LaRhNiSi2 (I-4m2)

The starting structure is a calculated one from the Open Quantum Materials Database.

How was it computed?
VASP relaxed the cell in r2SCAN, with PBE PAW potentials (Si, Ni, Rh_pv, La), a 450 eV cutoff, Gaussian smearing of 0.1 eV. That geometry also served for mTASK (VASP). A copy was also relaxed with PBEsol (Quantum ESPRESSO) and the machine-learned potential MACE-MPA-0.

Computing times, on virtual CPUs of a shared Intel Xeon server
Method | k-points | One run
r2SCAN (VASP) | 10×10×10 | not given
r2SCAN (GPAW) | 10×10×10 | 19 min on 8 CPUs
PBEsol (Quantum ESPRESSO) | 10×10×10 | not given
mTASK (VASP) | 10×10×10 | not given
MACE-MPA-0 | n/a | under 1 s on 1 CPU
PBEsol+DMFT (w2dynamics) | 8×8×8 | not given
One run is the wall time to compute the 5-atom cell from scratch, at fixed geometry with those k-points, plus any analysis of its bands, orbitals and charges, which differs between methods. DMFT's k-points and times are for primitive cells, which can have fewer atoms, and one run covers its bands and all the iterations of its loop.

The properties listed below are for a state with no moment on Ni. mTASK is a more strongly nonlocal form of the meta-GGA TASK, made for the gaps of low-dimensional materials. The density of states is a broadened average over interpolated bands, and can be 20% or more from the value at the Fermi level itself.

Where are the atoms?
The crystal is tetragonal (I-4m2). Its primitive cell in extended XYZ format, in Å:
5
Lattice="-4.1077 0 0 0 4.1077 0 2.0539 -2.0539 -5.039" pbc="T T T"
Si -2.054 2.054 -1.316
Si 0 0 -3.723
Ni 0 2.054 -2.519
Rh -2.054 0 -2.519
La 0 0 0

What is known of its stability?
At 0 K, MACE-MPA-0 finds no imaginary vibration in a supercell of 40 atoms.

What does the calculation predict?
Property | r2SCAN | PBEsol | MACE-MPA-0 | mTASK
Formation energy (eV/atom) | −0.913 | −0.914 | −0.902 | n/a
Volume per atom (Å³) | 17.00 | 16.56 | 17.16 | n/a
Bulk modulus (GPa) | n/a | n/a | 109 | n/a
Density of states at E_F (states/eV per atom) | 0.86 | 0.91 | n/a | 0.78

It has no band gap in r2SCAN, and the states at the Fermi level are mainly Ni d and Rh d. Dynamical mean-field theory (PBEsol+DMFT in w2dynamics; U = 8.5 eV and J = 0.93 eV on Ni d; U = 4.5 eV and J = 0.67 eV on Rh d; no 4f states) describes the paramagnet at 600 K. Such results depend on U and J. The paramagnet is a Fermi liquid. It has a mass enhancement of 1.2 and no large unscreened d moment.